Mo6B2Ge (P312)

Mo6B2Ge was modelled from Mo2C (P-31m) by replacing C by Ge, then replacing 66.7% of the Ge by B in an ordered pattern.

Our DFT code relaxed the cell in r2SCAN, with our DFT code's soft PAW datasets, plane waves to 500 eV, Gaussian smearing of 0.1 eV. A copy was also relaxed with the hybrid HSE06 (our DFT code) and PBEsol (our DFT code).

Computing times, on virtual CPUs of a shared AMD EPYC server
Method | k-points | One run
r2SCAN (our DFT code) | 6×6×5 | 56 s on 1 CPU
PBEsol (our DFT code) | 6×6×5 | 27 s on 1 CPU
LAK (VASP) | 6×6×5 | not given
MS-PBEl (VASP) | 6×6×5 | not given
HSE06 (our DFT code) | 6×6×5 | 67 s on 4 CPUs
HISS (our DFT code) | 6×6×5 | 68 s on 4 CPUs
One run is the wall time to compute the 9-atom cell from scratch, at fixed geometry with those k-points, plus any analysis of its bands, orbitals and charges, which differs between methods.

HSE06 tends to make a metal's bands too wide and its moments too large, so a GGA is often nearer to measurement. The density of states is a broadened average over interpolated bands, and can be 20% or more from the value at the Fermi level itself.

The crystal is trigonal (P312). Its primitive cell in extended XYZ format, in Å:
9
Lattice="5.5977 0 0 -2.7988 4.8477 0 0 0 4.9878" pbc="T T T"
B 0 0 0
B 2.799 1.616 2.494
Ge 0 3.232 2.494
Mo 2.016 0.126 0.984
Mo 3.582 0.126 4.004
Mo 4.48 1.682 0.984
Mo 3.697 3.039 4.004
Mo 1.901 3.039 0.984
Mo 1.117 1.682 4.004

At 0 K, r2SCAN finds no imaginary vibration at the zone centre. In r2SCAN it is unstable against its elements.

Formation energy (eV/atom): r2SCAN gives 0.215, HSE06 gives 0.238, PBEsol gives 0.216
Volume per atom (Å³): r2SCAN gives 15.04, HSE06 gives 14.80, PBEsol gives 14.66
Bulk modulus (GPa): HSE06 gives 198, PBEsol gives 179
Density of states within 0.4 eV of E_F (states/eV per atom): r2SCAN gives 0.50, HSE06 gives 0.37, PBEsol gives 0.60
Shear modulus (GPa): HSE06 gives 79, PBEsol gives 69
Debye temperature from elasticity (K): HSE06 gives 417, PBEsol gives 390

It has no band gap in r2SCAN, and the states at the Fermi level are mainly Mo d. It has none in HSE06 or HISS either.